Relaxed structures: Ge4Si

One point defect at a time was put into Ge4Si: Si vacancy; Ge vacancy (site 1 of 4); Si-on-Ge antisite (site 3 of 4). The perfect cell has 30 atoms. Its lattice was held, and the atoms relaxed.

Ge4Si (C2/m), relaxed in PBE (GPAW):
{"group": "C2/m", "cell": {"a": 13.371, "b": 4.039, "c": 9.871, "beta": 119.59}, "sites": [["Ge", "4i", 0.0024, 0, 0.6282], ["Ge", "4i", 0.1, 0.5, 0.0209], ["Ge", "4i", 0.1998, 0, 0.4233], ["Ge", "4i", 0.2029, 0, 0.1731], ["Si", "4i", 0.0991, 0.5, 0.7739]]}

A neutral Si vacancy in Ge4Si (C2/m), 30-atom cell, relaxed in PBE (GPAW):
29
Lattice="6.6856 -6.0578 -0.0046 6.6856 6.0578 -0.0046 -4.8682 0 8.5874" pbc="T T T"
Ge 5.249 0 0.115
Ge 7.975 -4.066 0.192
Ge 7.822 0 0.2
Ge 7.975 4.066 0.192
Ge 8.552 -2.011 1.484
Ge 2.197 0 1.5
Ge 8.552 2.011 1.484
Si 4.268 -4.024 1.943
Si 4.268 4.024 1.943
Ge 4.768 -1.872 3.034
Ge 4.768 1.872 3.034
Ge -1.801 0 3.183
Ge 7.229 -2.018 3.612
Ge 0.695 0 3.578
Ge 7.229 2.018 3.612
Ge 7.893 0 4.915
Ge 1.19 -1.996 4.98
Ge 1.19 1.996 4.98
Ge 3.67 -2.01 5.321
Ge 3.67 2.01 5.321
Ge -2.993 0 5.396
Si 4.262 -4.017 6.631
Si 4.183 0 6.639
Si 4.262 4.017 6.631
Ge 6.612 0 7.077
Ge -0.044 -1.984 7.165
Ge -0.044 1.984 7.165
Ge 0.594 -4.066 8.414
Ge 0.594 4.066 8.414

A neutral Ge vacancy (site 1 of 4) in Ge4Si (C2/m), 30-atom cell, spin-polarized, relaxed in PBE (GPAW):
29
Lattice="6.6856 -6.0578 -0.0046 6.6856 6.0578 -0.0046 -4.8682 0 8.5874" pbc="T T T"
Ge 7.998 -4.039 0.169
Ge 7.883 -0.027 0.193
Ge 7.883 4.066 0.193
Ge 8.526 2.019 1.475
Ge 8.54 -2.035 1.568
Ge 1.855 0.016 1.572
Si 4.273 0.014 1.91
Si 4.273 4.025 1.91
Si 4.253 -4.039 1.95
Ge 4.902 -2.029 3.192
Ge -1.783 0.01 3.197
Ge 4.787 2.019 3.216
Ge 7.275 2.019 3.641
Ge 7.36 -2.27 3.802
Ge 0.674 0.251 3.806
Ge 1.188 -1.962 4.939
Ge 7.873 -0.058 4.934
Ge 3.655 -2.028 5.377
Ge -3.031 0.009 5.382
Ge 3.469 2.019 5.393
Si 4.333 -4.039 6.605
Si 4.19 0.002 6.638
Si 4.19 4.036 6.638
Ge 0.134 2.019 6.778
Ge -0.065 -2.045 7.089
Ge 6.62 0.026 7.085
Ge 0.552 0.046 8.332
Ge 0.552 3.993 8.332
Ge 0.61 -4.039 8.416

A neutral Si-on-Ge antisite (site 3 of 4) in Ge4Si (C2/m), 30-atom cell, relaxed in PBE (GPAW):
30
Lattice="6.6856 -6.0578 -0.0046 6.6856 6.0578 -0.0046 -4.8682 0 8.5874" pbc="T T T"
Ge 7.935 -4.074 0.197
Ge 7.914 0 0.177
Ge 7.935 4.074 0.197
Ge 8.555 -2.025 1.48
Si 1.872 0 1.485
Ge 8.555 2.025 1.48
Si 4.26 -4.038 1.936
Si 4.213 0 1.934
Si 4.26 4.038 1.936
Ge 4.832 -2.016 3.188
Ge 11.541 0 3.176
Ge 4.832 2.016 3.188
Ge 7.291 -2.014 3.626
Ge 0.635 0 3.594
Ge 7.291 2.014 3.626
Ge 1.205 -2.017 4.937
Ge 7.897 0 4.947
Ge 1.205 2.017 4.937
Ge 3.655 -2.025 5.396
Ge -3.013 0 5.393
Ge 3.655 2.025 5.396
Si 4.236 0 6.641
Si 4.247 -4.043 6.652
Si 4.247 4.043 6.652
Ge -0.045 -2.019 7.094
Ge 6.63 0 7.094
Ge -0.045 2.019 7.094
Ge 0.591 -4.042 8.405
Ge 0.57 0 8.411
Ge 0.591 4.042 8.405
